Relaxed structures: MoTe2

One point defect at a time was put into a sheet of MoTe2: Mo vacancy; Te vacancy; Mo-on-Te antisite. The perfect cell has 36 atoms. Its lattice was held, and the atoms relaxed.

A neutral Mo-on-Te antisite in a sheet of MoTe2, 36-atom cell, spin-polarized, relaxed in PBEsol (GPAW):
36
Lattice="0 12.0648 0 -10.4485 -6.0324 0 0 0 16.6323" pbc="T T F"
Te -7.036 -4.03 6.399
Te -8.75 -1.062 6.399
Te -1.714 -0.94 6.399
Te -6.966 2.011 6.361
Te -3.412 2.002 6.399
Te -1.699 4.97 6.399
Te -8.735 5.092 6.399
Te -3.483 8.043 6.361
Te -5.233 -1.01 6.698
Te -5.216 5.022 6.698
Te 0 8.053 6.698
Mo 0 2.011 7.197
Mo -7.194 -2.143 8.297
Mo -8.482 0.879 8.279
Mo -5.227 1.263 8.279
Mo -7.188 3.89 8.279
Mo -3.254 3.89 8.297
Mo -1.966 6.911 8.279
Mo -5.222 7.296 8.279
Mo -3.261 9.923 8.279
Mo 0 10.318 8.297
Mo -2.009 0.851 8.382
Mo 0 4.33 8.382
Mo -8.44 6.883 8.382
Te -5.212 -0.998 9.858
Te 0 2.011 9.857
Te -5.237 5.034 9.858
Te 0 8.029 9.858
Te -8.664 -0.977 10.244
Te -6.966 2.011 10.182
Te -3.529 2.034 10.244
Te -8.704 4.976 10.244
Te -1.784 5.055 10.244
Te -3.483 8.043 10.182
Te -6.92 8.066 10.244
Te -1.744 11.008 10.244
